Computed properties of Mg2Zn2TeS3 (Cm)

Mg2Zn2TeS3 was modelled from BeZnTe2 (R3m) by replacing 75% of the Te by S in an ordered pattern, then replacing Be by Mg.

How was it computed?
The geometry is from HSE06 (VASP, 450 eV cutoff) under symmetry constraints. Single-point runs followed with LDA+U (VASP; U = 7.5 eV on Zn d). Values from r2SCAN (VASP) follow a separate relaxation.

Computing times, on virtual CPUs of a shared Intel Xeon server
Method | k-points | One run
HSE06 (VASP) | 4×3×4 | not given
r2SCAN (VASP) | 6×4×6 | not given
LDA+U (VASP) | 6×4×6 | not given
rMS-RPBEl (VASP) | 6×4×6 | not given
GLLB-SC (GPAW) | 6×4×6 | 3.7 min on 2 CPUs
DD-r2SCANH (VASP) | 4×2×4 | not given
One run is the wall time to compute the 8-atom cell from scratch, at fixed geometry with those k-points, plus any analysis of its bands, orbitals and charges, which differs between methods. One run of DD-r2SCANH (VASP) leaves out the run for its permittivity. Semilocal runs correct the energies, forces and stresses of HSE06 (VASP) for a coarse k-mesh, and a single run's time leaves them out.

Spin-orbit coupling is left out of the properties listed below, though the crystal holds Te. The formation energy's elemental references include the S8 molecule. The HSE06 k-mesh is coarse, which can put its gap about 0.05 eV off.

Where are the atoms?
data_Mg2Zn2TeS3
_symmetry_space_group_name_H-M 'Cm'
_symmetry_Int_Tables_number 8
_cell_length_a 13.388
_cell_length_b 4.06
_cell_length_c 7.017
_cell_angle_alpha 90
_cell_angle_beta 100.19
_cell_angle_gamma 90
loop_
_atom_site_label
_atom_site_fract_x
_atom_site_fract_y
_atom_site_fract_z
Mg1 0.226 0 0.7425
Mg2 0.7532 0 0.2498
Zn1 0.0089 0 0.0271
Zn2 0.5018 0 0.4782
S1 0.1877 0 0.0717
S2 0.68 0 0.5496
S3 0.9418 0 0.3147
Te1 0.4368 0 0.8118

What does the calculation predict?
Property | Method and value
Band gap (eV) | HSE06 gives 2.50, r2SCAN gives 2.11, LDA+U gives 1.53
Formation energy (eV/atom) | HSE06 gives −1.122, r2SCAN gives −1.173
Volume per atom (Å³) | HSE06 gives 23.46, r2SCAN gives 23.25
Harmonic-mean electron mass (m_e) | HSE06 gives 0.199, r2SCAN gives 0.204, LDA+U gives 0.174

In HSE06 the gap is nearly direct; the valence edge is mainly Te p; the conduction edge is mainly Zn s and S s.

What is known of its stability?
At 0 K, the machine-learned potential MACE-MPA-0 finds no imaginary vibration in a supercell of 16 atoms.